Crystal record: Ti2PdNiSi2 (Pmc21)

Ti2PdNiSi2 was built from Ti2PtNiSi2 (Pmc21; itself made from TiNiSi by substitution) by replacing Pt by Pd.

We optimised the atoms and lattice with plane-wave PBE in VASP, keeping the symmetry. For comparison we relaxed it with the machine-learned potential MACE-MPA-0.

Computing times, on virtual CPUs of a shared server
Method | k-points | One run
PBE (VASP) | 9×5×5 | 2.5 min on 2 CPUs
revTPSS (VASP) | 9×5×5 | 3.2 min on 6 CPUs
MACE-MPA-0 | n/a | under 1 s on 1 CPU
One run is the wall time to compute the 12-atom cell from scratch, at fixed geometry with those k-points, plus any analysis of its bands, orbitals and charges, which differs between methods.

The properties listed below are for a state with no moment on Ni.

Orthorhombic, Pmc21 (No. 26), with a = 3.719 Å, b = 7.247 Å, c = 6.270 Å
Si 2a (0, 0.137, 0.241), 2b (1/2, 0.613, 0.260)
Ti 2a (0, 0.433, 0.474), 2b (1/2, 0.076, 0.527)
Ni 2b (1/2, 0.309, 0.143)
Pd 2a (0, 0.187, 0.856)

Method | Formation energy (eV/atom) | Volume per atom (Å³) | Bulk modulus (GPa)
PBE | −0.837 | 14.08 | n/a
MACE-MPA-0 | −0.832 | 14.08 | 158

It has no band gap in PBE.

At 0 K, MACE-MPA-0 finds no imaginary vibration in a supercell of 48 atoms.